Relaxed structures: Sc3Bi2Se

In Sc3Bi2Se, one Bi atom in 12 (site 2 of 3) was replaced by Mo or Pb. All runs used one cell of 36 atoms, in which the atoms and the lattice relaxed.

Mo substituting for Bi (site 2 of 3) in Sc3Bi2Se (C2/m), 1 in 12, relaxed in r2SCAN:
36
Lattice="1.2118 -6.2271 6.5977 1.2118 6.2271 6.5977 -9.5658 0 6.5855" pbc="T T T"
Sc -2.331 -0.001 1.855
Bi -4.812 -0.001 3.381
Sc 0.423 -0.001 4.352
Sc 0.077 -4.101 4.988
Sc -3.588 -2.12 5.037
Sc -7.238 -0.001 4.985
Sc -3.588 2.118 5.037
Sc 0.077 4.099 4.988
Bi -2.169 -0.001 6.499
Bi -6.064 -2.039 6.741
Bi -6.064 2.037 6.741
Bi -9.505 -0.001 6.81
Sc -4.839 -4.108 8.337
Sc -1.188 -2.118 8.308
Sc -1.188 2.115 8.308
Sc -4.839 4.106 8.337
Sc -4.488 -0.001 8.407
Mo -7.163 -0.001 8.965
Se -3.514 -2.122 9.94
Se -3.514 2.12 9.94
Se -0.051 -4.077 9.968
Bi 0.052 -0.001 9.967
Se -0.051 4.075 9.968
Sc -6.188 -1.678 10.946
Sc -6.188 1.676 10.946
Sc -2.454 -0.001 11.484
Bi -8.333 -1.955 13.115
Bi -4.803 -0.001 13.143
Bi -8.333 1.953 13.115
Bi -1.171 -1.999 13.26
Bi -1.171 1.997 13.26
Sc -7.076 -0.001 14.919
Sc -7.279 -3.901 15.056
Sc -7.279 3.899 15.056
Se -5.949 -1.997 16.56
Se -5.949 1.995 16.56

Mo substituting for Bi (site 2 of 3) in Sc3Bi2Se (C2/m), 1 in 12, relaxed in PBEsol:
36
Lattice="1.1936 -6.1376 6.5146 1.1936 6.1376 6.5146 -9.4452 0 6.5069" pbc="T T T"
Sc -2.274 -0.001 1.884
Bi -4.747 -0.001 3.351
Sc 0.417 -0.001 4.273
Sc 0.089 -4.024 4.91
Sc 0.089 4.022 4.91
Sc -3.54 -2.119 4.971
Sc -3.54 2.116 4.971
Bi -2.101 -0.001 6.397
Bi -6.016 -2.036 6.625
Bi -6.016 2.034 6.625
Bi -9.387 -0.001 6.731
Sc -1.194 -2.117 8.223
Sc -1.194 2.115 8.223
Sc -4.781 -4.034 8.26
Sc -4.428 -0.001 8.265
Sc -4.781 4.031 8.26
Mo -7.071 -0.001 8.833
Se -3.483 -2.094 9.8
Bi 0.039 -0.001 9.845
Se -3.483 2.092 9.8
Se -7.064 -4.157 9.851
Se -0.052 -4.019 9.867
Se -0.052 4.017 9.867
Se -7.064 4.155 9.851
Sc -6.087 -1.677 10.817
Sc -6.087 1.675 10.817
Sc -2.469 -0.001 11.287
Bi -8.231 -1.894 12.961
Bi -4.751 -0.001 12.988
Bi -8.231 1.892 12.961
Bi -1.16 -1.929 13.093
Bi -1.16 1.926 13.093
Sc -6.961 -0.001 14.796
Sc -7.207 -3.829 14.879
Sc -7.207 3.827 14.879
Sc -4.783 -0.001 17.923

Mo substituting for Bi (site 2 of 3) in Sc3Bi2Se (C2/m), 1 in 12, relaxed in HSE06:
36
Lattice="1.2106 -6.2226 6.5623 1.2106 6.2226 6.5623 -9.5551 0 6.55" pbc="T T T"
Sc -2.339 -0.001 1.857
Bi -4.814 -0.001 3.376
Sc 0.442 -0.001 4.295
Sc 0.079 -4.106 4.977
Sc -3.587 -2.121 5.024
Sc -7.234 -0.001 4.983
Sc -3.587 2.119 5.024
Sc 0.079 4.104 4.977
Bi -2.142 -0.001 6.443
Bi -6.062 -2.045 6.717
Bi -6.062 2.043 6.717
Bi -9.495 -0.001 6.801
Sc -4.835 -4.115 8.291
Sc -1.184 -2.113 8.261
Sc -4.464 -0.001 8.341
Sc -1.184 2.111 8.261
Sc -4.835 4.113 8.291
Mo -7.155 -0.001 8.877
Se -0.061 -4.062 9.922
Se -3.501 -2.124 9.89
Bi 0.057 -0.001 9.918
Se -3.501 2.122 9.89
Se -0.061 4.06 9.922
Sc -6.19 -1.659 10.856
Sc -6.19 1.657 10.856
Sc -2.445 -0.001 11.428
Bi -8.326 -1.946 13.035
Bi -8.326 1.944 13.035
Bi -4.797 -0.001 13.067
Bi -1.169 -1.995 13.196
Bi -1.169 1.993 13.196
Sc -7.066 -0.001 14.834
Sc -7.278 -3.881 14.969
Sc -7.278 3.879 14.969
Se -5.942 -1.981 16.479
Se -5.942 1.979 16.479

Pb substituting for Bi (site 2 of 3) in Sc3Bi2Se (C2/m), 1 in 12, relaxed in r2SCAN:
{"group": "C2/m", "cell": {"a": 13.713, "b": 12.335, "c": 11.678, "beta": 115.4}, "sites": [["Bi", "2b", 0, 0.5, 0], ["Bi", "4g", 0, 0.1606, 0], ["Bi", "4i", 0.1665, 0, 0.3332], ["Bi", "4i", 0.1666, 0, 0.8334], ["Bi", "8j", 0.1679, 0.338, 0.3337], ["Pb", "2d", 0, 0.5, 0.5], ["Sc", "4i", 0.0111, 0.5, 0.7529], ["Sc", "4i", 0.1543, 0, 0.5765], ["Sc", "4i", 0.1798, 0, 0.0905], ["Sc", "8j", 0.0018, 0.1731, 0.7443], ["Sc", "8j", 0.1619, 0.3296, 0.5871], ["Sc", "8j", 0.1686, 0.3272, 0.0783], ["Se", "4h", 0, 0.1672, 0.5], ["Se", "8j", 0.1664, 0.3323, 0.8337]]}

Pb substituting for Bi (site 2 of 3) in Sc3Bi2Se (C2/m), 1 in 12, relaxed in PBEsol:
{"group": "C2/m", "cell": {"a": 13.569, "b": 12.163, "c": 11.534, "beta": 115.44}, "sites": [["Bi", "2b", 0, 0.5, 0], ["Bi", "4g", 0, 0.158, 0], ["Bi", "4i", 0.1665, 0, 0.3335], ["Bi", "4i", 0.1665, 0, 0.8337], ["Bi", "8j", 0.1679, 0.3406, 0.3338], ["Pb", "2d", 0, 0.5, 0.5], ["Sc", "4i", 0.0146, 0.5, 0.7556], ["Sc", "4i", 0.1504, 0, 0.5749], ["Sc", "4i", 0.1836, 0, 0.0928], ["Sc", "8j", 0.002, 0.1746, 0.7428], ["Sc", "8j", 0.1623, 0.3276, 0.589], ["Sc", "8j", 0.169, 0.3255, 0.0769], ["Se", "4h", 0, 0.1683, 0.5], ["Se", "8j", 0.1662, 0.3316, 0.8336]]}

Pb substituting for Bi (site 2 of 3) in Sc3Bi2Se (C2/m), 1 in 12, relaxed in HSE06:
{"group": "C2/m", "cell": {"a": 13.667, "b": 12.305, "c": 11.646, "beta": 115.36}, "sites": [["Bi", "2b", 0, 0.5, 0], ["Bi", "4g", 0, 0.1605, 0], ["Bi", "4i", 0.1663, 0, 0.3333], ["Bi", "4i", 0.1665, 0, 0.8336], ["Bi", "8j", 0.1681, 0.3379, 0.3337], ["Pb", "2d", 0, 0.5, 0.5], ["Sc", "4i", 0.0104, 0.5, 0.7526], ["Sc", "4i", 0.1546, 0, 0.5767], ["Sc", "4i", 0.1796, 0, 0.0908], ["Sc", "8j", 0.0014, 0.173, 0.7444], ["Sc", "8j", 0.162, 0.3299, 0.5869], ["Sc", "8j", 0.1682, 0.3274, 0.0783], ["Se", "4h", 0, 0.167, 0.5], ["Se", "8j", 0.1664, 0.3324, 0.8339]]}
